Relaxed structures: C12H4I4Se2S4

Hydrostatic pressure was applied to C12H4I4Se2S4. The atoms and the lattice relaxed at each pressure.

C12H4I4Se2S4 (P-1), relaxed in r2SCAN+rVV10 (our DFT code):
{"group": "P-1", "cell": {"a": 7.383, "b": 8.353, "c": 8.865, "alpha": 66.89, "beta": 68.84, "gamma": 69.67}, "sites": [["C", "2i", 0.0382, 0.5595, 0.4222], ["C", "2i", 0.1114, 0.8351, 0.1793], ["C", "2i", 0.228, 0.6954, 0.1213], ["C", "2i", 0.3513, 0.6203, 0.5898], ["C", "2i", 0.3911, 0.4314, 0.665], ["C", "2i", 0.4696, 0.6848, 0.4232], ["H", "2i", 0.1071, 0.9745, 0.1062], ["H", "2i", 0.3239, 0.7068, 0.9939], ["I", "2i", 0.2371, 0.3338, 0.921], ["I", "2i", 0.4292, 0.9646, 0.3115], ["S", "2i", 0.0384, 0.2117, 0.617], ["S", "2i", 0.2111, 0.4857, 0.2579], ["Se", "2i", 0.1356, 0.7759, 0.6948]]}

C12H4I4Se2S4 (P-1), relaxed in BEEF-vdW (VASP):
{"group": "P-1", "cell": {"a": 8.119, "b": 8.971, "c": 9.399, "alpha": 64.59, "beta": 65.24, "gamma": 69.43}, "sites": [["C", "2i", 0.0374, 0.5576, 0.4237], ["C", "2i", 0.1123, 0.8256, 0.18], ["C", "2i", 0.2223, 0.6973, 0.1226], ["C", "2i", 0.3627, 0.609, 0.5911], ["C", "2i", 0.3963, 0.4305, 0.6646], ["C", "2i", 0.4733, 0.675, 0.4241], ["H", "2i", 0.1095, 0.9578, 0.1083], ["H", "2i", 0.3163, 0.7117, 0.9975], ["I", "2i", 0.2414, 0.3326, 0.9176], ["I", "2i", 0.4336, 0.9408, 0.3135], ["S", "2i", 0.0323, 0.2256, 0.6172], ["S", "2i", 0.2056, 0.4954, 0.2586], ["Se", "2i", 0.1732, 0.7523, 0.7059]]}

C12H4I4Se2S4 (P-1), at 2 GPa, relaxed in r2SCAN+rVV10 (our DFT code):
{"group": "P-1", "cell": {"a": 7.049, "b": 8.113, "c": 8.644, "alpha": 67.39, "beta": 69.74, "gamma": 70.43}, "sites": [["C", "2i", 0.0409, 0.5591, 0.4202], ["C", "2i", 0.1201, 0.8364, 0.1702], ["C", "2i", 0.2396, 0.691, 0.1148], ["C", "2i", 0.3511, 0.6228, 0.5925], ["C", "2i", 0.3892, 0.4297, 0.6677], ["C", "2i", 0.4712, 0.6891, 0.423], ["H", "2i", 0.1176, 0.978, 0.0927], ["H", "2i", 0.3377, 0.6999, 0.9855], ["I", "2i", 0.2333, 0.3299, 0.9272], ["I", "2i", 0.4317, 0.9746, 0.3099], ["S", "2i", 0.0373, 0.2066, 0.6238], ["S", "2i", 0.2189, 0.4785, 0.2569], ["Se", "2i", 0.131, 0.7818, 0.6998]]}

C12H4I4Se2S4 (P-1), at 2 GPa, relaxed in rVV10 (our DFT code):
{"group": "P-1", "cell": {"a": 7.09, "b": 8.187, "c": 8.713, "alpha": 67.06, "beta": 69.63, "gamma": 70.26}, "sites": [["C", "2i", 0.0405, 0.5589, 0.4202], ["C", "2i", 0.1202, 0.837, 0.1682], ["C", "2i", 0.2392, 0.6921, 0.1132], ["C", "2i", 0.3531, 0.6217, 0.593], ["C", "2i", 0.3904, 0.4291, 0.668], ["C", "2i", 0.4719, 0.6887, 0.4234], ["H", "2i", 0.1178, 0.9785, 0.0902], ["H", "2i", 0.337, 0.7011, 0.984], ["I", "2i", 0.2345, 0.3271, 0.9305], ["I", "2i", 0.4325, 0.9767, 0.3093], ["S", "2i", 0.0381, 0.2056, 0.625], ["S", "2i", 0.2189, 0.4784, 0.256], ["Se", "2i", 0.1314, 0.7821, 0.7013]]}

C12H4I4Se2S4 (P-1), at 2 GPa, relaxed in BEEF-vdW (VASP):
{"group": "P-1", "cell": {"a": 7.311, "b": 8.354, "c": 8.828, "alpha": 66.65, "beta": 68.87, "gamma": 70.09}, "sites": [["C", "2i", 0.0402, 0.5586, 0.4213], ["C", "2i", 0.1197, 0.8327, 0.1731], ["C", "2i", 0.236, 0.6915, 0.1177], ["C", "2i", 0.3536, 0.6196, 0.5912], ["C", "2i", 0.3901, 0.4303, 0.6667], ["C", "2i", 0.4727, 0.6854, 0.4229], ["H", "2i", 0.1178, 0.971, 0.0974], ["H", "2i", 0.3335, 0.7014, 0.9905], ["I", "2i", 0.2338, 0.3311, 0.9255], ["I", "2i", 0.4358, 0.9663, 0.3099], ["S", "2i", 0.0342, 0.2119, 0.6224], ["S", "2i", 0.2152, 0.4825, 0.258], ["Se", "2i", 0.1391, 0.7765, 0.6982]]}

C12H4I4Se2S4 (P-1), at 4 GPa, relaxed in r2SCAN+rVV10 (our DFT code):
{"group": "P-1", "cell": {"a": 6.85, "b": 7.966, "c": 8.497, "alpha": 67.77, "beta": 70.36, "gamma": 70.96}, "sites": [["C", "2i", 0.0426, 0.5588, 0.419], ["C", "2i", 0.1258, 0.837, 0.165], ["C", "2i", 0.2468, 0.6882, 0.111], ["C", "2i", 0.351, 0.6243, 0.5939], ["C", "2i", 0.3878, 0.4289, 0.6691], ["C", "2i", 0.4725, 0.6917, 0.4228], ["H", "2i", 0.1245, 0.9799, 0.0848], ["H", "2i", 0.3457, 0.6956, 0.9803], ["I", "2i", 0.2305, 0.328, 0.9304], ["I", "2i", 0.434, 0.9804, 0.3082], ["S", "2i", 0.0363, 0.2039, 0.6275], ["S", "2i", 0.2234, 0.4741, 0.2562], ["Se", "2i", 0.1284, 0.7853, 0.7023]]}

C12H4I4Se2S4 (P-1), at 4 GPa, relaxed in rVV10 (our DFT code):
{"group": "P-1", "cell": {"a": 6.893, "b": 8.04, "c": 8.571, "alpha": 67.5, "beta": 70.29, "gamma": 70.77}, "sites": [["C", "2i", 0.0422, 0.5585, 0.4192], ["C", "2i", 0.1257, 0.8372, 0.1636], ["C", "2i", 0.2461, 0.6889, 0.1099], ["C", "2i", 0.3529, 0.6232, 0.5942], ["C", "2i", 0.3891, 0.4283, 0.6692], ["C", "2i", 0.4729, 0.6912, 0.4233], ["H", "2i", 0.1243, 0.9798, 0.0831], ["H", "2i", 0.3444, 0.6962, 0.9795], ["I", "2i", 0.232, 0.3255, 0.933], ["I", "2i", 0.4341, 0.9822, 0.3081], ["S", "2i", 0.037, 0.2031, 0.6283], ["S", "2i", 0.2232, 0.4737, 0.2556], ["Se", "2i", 0.1287, 0.7856, 0.7035]]}

C12H4I4Se2S4 (P-1), at 4 GPa, relaxed in BEEF-vdW (VASP):
{"group": "P-1", "cell": {"a": 7.0, "b": 8.129, "c": 8.65, "alpha": 67.29, "beta": 69.79, "gamma": 70.61}, "sites": [["C", "2i", 0.0421, 0.5582, 0.4198], ["C", "2i", 0.1259, 0.8332, 0.1673], ["C", "2i", 0.2445, 0.6867, 0.1138], ["C", "2i", 0.3524, 0.6224, 0.593], ["C", "2i", 0.3886, 0.4292, 0.6684], ["C", "2i", 0.4729, 0.6893, 0.423], ["H", "2i", 0.1254, 0.9735, 0.0883], ["H", "2i", 0.3429, 0.694, 0.9853], ["I", "2i", 0.2316, 0.3284, 0.9293], ["I", "2i", 0.4357, 0.9756, 0.3091], ["S", "2i", 0.0339, 0.2075, 0.627], ["S", "2i", 0.2207, 0.4753, 0.2579], ["Se", "2i", 0.1321, 0.7827, 0.7011]]}

C12H4I4Se2S4 (P-1), at 6 GPa, relaxed in r2SCAN+rVV10 (our DFT code):
{"group": "P-1", "cell": {"a": 6.714, "b": 7.862, "c": 8.372, "alpha": 68.06, "beta": 70.8, "gamma": 71.27}, "sites": [["C", "2i", 0.0442, 0.5583, 0.4181], ["C", "2i", 0.1312, 0.8367, 0.1607], ["C", "2i", 0.2533, 0.6852, 0.1078], ["C", "2i", 0.3504, 0.6254, 0.5949], ["C", "2i", 0.3863, 0.4283, 0.6701], ["C", "2i", 0.4732, 0.6935, 0.4227], ["H", "2i", 0.131, 0.9803, 0.0781], ["H", "2i", 0.353, 0.6909, 0.976], ["I", "2i", 0.2274, 0.3267, 0.9326], ["I", "2i", 0.4349, 0.9843, 0.307], ["S", "2i", 0.0351, 0.2022, 0.6307], ["S", "2i", 0.2273, 0.4702, 0.2556], ["Se", "2i", 0.1246, 0.7877, 0.7037]]}

C12H4I4Se2S4 (P-1), at 6 GPa, relaxed in rVV10 (our DFT code):
{"group": "P-1", "cell": {"a": 6.749, "b": 7.931, "c": 8.457, "alpha": 67.83, "beta": 70.78, "gamma": 71.14}, "sites": [["C", "2i", 0.0435, 0.5581, 0.4184], ["C", "2i", 0.1301, 0.8372, 0.16], ["C", "2i", 0.2515, 0.6864, 0.1073], ["C", "2i", 0.3526, 0.6244, 0.5951], ["C", "2i", 0.3878, 0.4278, 0.6701], ["C", "2i", 0.4737, 0.6931, 0.4232], ["H", "2i", 0.1296, 0.9807, 0.0775], ["H", "2i", 0.3501, 0.6924, 0.9757], ["I", "2i", 0.2298, 0.3244, 0.9347], ["I", "2i", 0.4354, 0.9861, 0.307], ["S", "2i", 0.036, 0.2015, 0.6309], ["S", "2i", 0.2264, 0.4702, 0.2551], ["Se", "2i", 0.1257, 0.788, 0.7046]]}

C12H4I4Se2S4 (P-1), at 6 GPa, relaxed in BEEF-vdW (VASP):
{"group": "P-1", "cell": {"a": 6.829, "b": 7.994, "c": 8.499, "alpha": 67.68, "beta": 70.46, "gamma": 70.88}, "sites": [["C", "2i", 0.0435, 0.5579, 0.4188], ["C", "2i", 0.13, 0.8338, 0.1631], ["C", "2i", 0.2506, 0.6839, 0.1106], ["C", "2i", 0.3515, 0.6237, 0.5944], ["C", "2i", 0.3873, 0.4283, 0.6695], ["C", "2i", 0.4731, 0.6918, 0.4232], ["H", "2i", 0.1299, 0.9752, 0.0818], ["H", "2i", 0.3496, 0.6898, 0.9809], ["I", "2i", 0.2294, 0.3262, 0.9317], ["I", "2i", 0.4346, 0.9811, 0.3083], ["S", "2i", 0.0339, 0.2048, 0.6301], ["S", "2i", 0.2249, 0.4711, 0.2574], ["Se", "2i", 0.1269, 0.786, 0.7029]]}

C12H4I4Se2S4 (P-1), at 8 GPa, relaxed in r2SCAN+rVV10 (our DFT code):
{"group": "P-1", "cell": {"a": 6.604, "b": 7.777, "c": 8.273, "alpha": 68.3, "beta": 71.2, "gamma": 71.53}, "sites": [["C", "2i", 0.0453, 0.558, 0.4174], ["C", "2i", 0.1348, 0.8369, 0.1577], ["C", "2i", 0.2576, 0.6834, 0.1054], ["C", "2i", 0.3502, 0.6263, 0.5958], ["C", "2i", 0.3853, 0.4279, 0.6708], ["C", "2i", 0.4739, 0.6951, 0.4227], ["H", "2i", 0.135, 0.9812, 0.0734], ["H", "2i", 0.3573, 0.6882, 0.9726], ["I", "2i", 0.2256, 0.3255, 0.9341], ["I", "2i", 0.4359, 0.9874, 0.3059], ["S", "2i", 0.0344, 0.2007, 0.6327], ["S", "2i", 0.2299, 0.4675, 0.255], ["Se", "2i", 0.1221, 0.7897, 0.7046]]}

C12H4I4Se2S4 (P-1), at 8 GPa, relaxed in rVV10 (our DFT code):
{"group": "P-1", "cell": {"a": 6.64, "b": 7.85, "c": 8.351, "alpha": 68.07, "beta": 71.2, "gamma": 71.37}, "sites": [["C", "2i", 0.0448, 0.5577, 0.4177], ["C", "2i", 0.1344, 0.8369, 0.1568], ["C", "2i", 0.2565, 0.6839, 0.1049], ["C", "2i", 0.3522, 0.6253, 0.596], ["C", "2i", 0.3866, 0.4274, 0.6707], ["C", "2i", 0.4744, 0.6946, 0.4232], ["H", "2i", 0.1344, 0.981, 0.0725], ["H", "2i", 0.3552, 0.6888, 0.9723], ["I", "2i", 0.2275, 0.3233, 0.936], ["I", "2i", 0.436, 0.9889, 0.306], ["S", "2i", 0.0349, 0.2002, 0.6331], ["S", "2i", 0.2293, 0.467, 0.2547], ["Se", "2i", 0.1227, 0.79, 0.7052]]}

C12H4I4Se2S4 (P-1), at 8 GPa, relaxed in BEEF-vdW (VASP):
{"group": "P-1", "cell": {"a": 6.695, "b": 7.886, "c": 8.385, "alpha": 68.0, "beta": 70.96, "gamma": 71.23}, "sites": [["C", "2i", 0.0446, 0.5577, 0.418], ["C", "2i", 0.1335, 0.8344, 0.1599], ["C", "2i", 0.255, 0.6823, 0.1081], ["C", "2i", 0.3513, 0.6249, 0.5954], ["C", "2i", 0.3863, 0.4278, 0.6704], ["C", "2i", 0.4739, 0.6937, 0.4231], ["H", "2i", 0.1339, 0.9769, 0.0768], ["H", "2i", 0.354, 0.6871, 0.9771], ["I", "2i", 0.2275, 0.325, 0.9336], ["I", "2i", 0.4354, 0.9851, 0.3072], ["S", "2i", 0.0335, 0.2029, 0.6321], ["S", "2i", 0.2276, 0.4681, 0.2567], ["Se", "2i", 0.1242, 0.7884, 0.7042]]}
